Relaxed structures: Cu2O

In Cu2O, one O atom in 8 was replaced by N, F or Cl. All runs used one cell of 24 atoms, in which the atoms and the lattice relaxed.

N substituting for O in Cu2O (Pn-3m), 1 in 8, relaxed in PBE (GPAW):
{"group": "I-43m", "cell": {"a": 8.633}, "sites": [["Cu", "8c", 0.1221, 0.1221, 0.8779], ["Cu", "24g", 0.1251, 0.1251, 0.3743], ["N", "2a", 0, 0, 0], ["O", "6b", 0, 0, 0.5], ["O", "8c", 0.2485, 0.2485, 0.7515]]}

F substituting for O in Cu2O (Pn-3m), 1 in 8, relaxed in PBE (GPAW):
{"group": "I-43m", "cell": {"a": 8.736}, "sites": [["Cu", "8c", 0.1352, 0.1352, 0.8648], ["Cu", "24g", 0.1146, 0.1146, 0.3603], ["F", "2a", 0, 0, 0], ["O", "6b", 0, 0, 0.5], ["O", "8c", 0.239, 0.239, 0.239]]}

Cl substituting for O in Cu2O (Pn-3m), 1 in 8, relaxed in PBE (GPAW) (doubtful):
{"group": "I-43m", "cell": {"a": 8.859}, "sites": [["Cl", "2a", 0, 0, 0], ["Cu", "8c", 0.1453, 0.1453, 0.8547], ["Cu", "24g", 0.1154, 0.1154, 0.3653], ["O", "6b", 0, 0, 0.5], ["O", "8c", 0.2311, 0.2311, 0.2311]]}
